Relaxed structures: WMoS4

Sheets with different numbers of (100) layers were taken from layered WMoS4, stacked as in the bulk. Indices refer to the conventional cell of the ordered crystal (Cm). On the hexagonal axes of the simpler crystal in which Mo and W aren't told apart, (100) is of the type {0001}. Each sheet stands free in vacuum, and its atoms and in-plane lattice relaxed.

WMoS4 (Cm), relaxed in r2SCAN+D3(BJ) (VASP):
{"group": "Cm", "cell": {"a": 12.456, "b": 3.171, "c": 10.988, "beta": 98.46}, "sites": [["Mo", "2a", 0.0004, 0.5, 0.7499], ["Mo", "2a", 0.0004, 0, 0.9993], ["S", "2a", 0.1265, 0.5, 0.9373], ["S", "2a", 0.1265, 0, 0.1879], ["S", "2a", 0.1267, 0, 0.6876], ["S", "2a", 0.1268, 0.5, 0.4383], ["S", "2a", 0.3738, 0, 0.396], ["S", "2a", 0.374, 0.5, 0.6455], ["S", "2a", 0.3741, 0.5, 0.1458], ["S", "2a", 0.3742, 0, 0.8953], ["W", "2a", 0.0003, 0, 0.5008], ["W", "2a", 0.0003, 0.5, 0.2503]]}

A sheet of WMoS4 (Cm), 1 layer, relaxed in r2SCAN+D3(BJ) (VASP):
12
Lattice="10.9905 0 0 0 3.1717 0 0 0 16.1424" pbc="T T F"
S 3.666 0 6.513
S 9.157 0 6.515
S 0.921 1.586 6.516
S 6.406 1.586 6.511
Mo 0.008 0 8.072
W 5.488 0 8.072
Mo 2.75 1.586 8.072
W 8.24 1.586 8.072
S 3.666 0 9.631
S 9.157 0 9.629
S 0.921 1.586 9.628
S 6.406 1.586 9.633

A sheet of WMoS4 (Cm), 2 layers, relaxed in r2SCAN+D3(BJ) (VASP):
24
Lattice="10.9885 0 0 0 3.1711 0 0 0 22.1521" pbc="T T F"
S 3.666 0 6.416
S 9.157 0 6.417
S 0.923 1.586 6.42
S 6.406 1.586 6.413
Mo 0.01 0 7.976
W 5.488 0 7.974
Mo 2.751 1.586 7.976
W 8.24 1.586 7.974
S 3.667 0 9.533
S 9.156 0 9.53
S 0.922 1.586 9.53
S 6.407 1.586 9.533
S 1.838 0 12.624
S 7.323 0 12.62
S 4.583 1.586 12.621
S 10.073 1.586 12.623
Mo 3.667 0 14.179
W 9.156 0 14.18
Mo 0.926 1.586 14.179
W 6.405 1.586 14.18
S 1.839 0 15.734
S 7.323 0 15.74
S 4.582 1.586 15.738
S 10.074 1.586 15.737
